LaTiPd2 (P4/mmm)

This crystal was modelled from LaScPd2 (P4/mmm) by replacing Sc by Ti.

The geometry is from r2SCAN (500 eV cutoff) under symmetry constraints. Values from PBEsol follow a separate relaxation.

Computing times, on virtual CPUs of a shared Intel Xeon server
Method | k-points | One run
r2SCAN | 10×10×5 | 64 s on 1 CPU
PBEsol | 10×10×5 | 46 s on 1 CPU
r2SCAN+SOC | 10×10×5 | 1.8 min on 1 CPU
HSE06 | 8×8×4 | 2 min on 2 CPUs
One run is the wall time to compute the 4-atom cell from scratch, at fixed geometry with those k-points, plus any analysis of its bands, orbitals and charges, which differs between methods.

The plasma energy is the unscreened one, from the bands' slopes on the Fermi surface, which was sampled on a fine grid of its own, and not on the k-mesh. It is not the plasmon's energy, which is shifted by transitions between bands. Among metals that have been measured, Drude fits to optical data mostly come within 10% of such values for simple and noble metals. They are up to about 40% lower for transition metals and their compounds, and lower still for strongly correlated ones. The mean over directions is a root mean square, and can be far from the value in any one direction: here the values in the basal plane and along c differ by a factor of up to 1.5. The product ρλ of resistivity and mean free path follows from the Fermi surface alone, which was sampled on a fine grid of its own, and not on the k-mesh. It assumes one mean free path λ for all electrons, and gives neither ρ nor λ by itself. The smaller it is, the less resistivity a thin film's or wire's surfaces add. As a guide to real films it is rough: among metals that have been measured, fits to resistivity against thickness match it for some, and are larger for most, at times tenfold. The mean over directions is a harmonic one, and can be far from the value in any one direction: here the values in the basal plane and along c differ by a factor of up to 2.5.

Formation energy (eV/atom): r2SCAN gives −0.595, PBEsol gives −0.573
Volume per atom (Å³): r2SCAN gives 19.55, PBEsol gives 18.91
Drude plasma energy (mean over directions), in eV: r2SCAN gives 4.79, PBEsol gives 4.82
Resistivity times mean free path, ρλ (mean over directions), in 10⁻¹⁶ Ω m²: r2SCAN gives 11.4, PBEsol gives 10.2

It has no band gap in r2SCAN, and the states at the Fermi level are mainly Ti d and La d. It has none in HSE06 either.

At 0 K, PBEsol finds an imaginary vibration in a supercell of 128 atoms, which may only come from too few k-points.

The crystal is tetragonal (P4/mmm). Its primitive cell in POSCAR format:
LaTiPd2
1.0
3.227 0 0
0 3.227 0
0 0 7.5084
Ti Pd La
1 2 1
Direct
0 0 0.5
0.5 0.5 0.311
0.5 0.5 0.689
0 0 0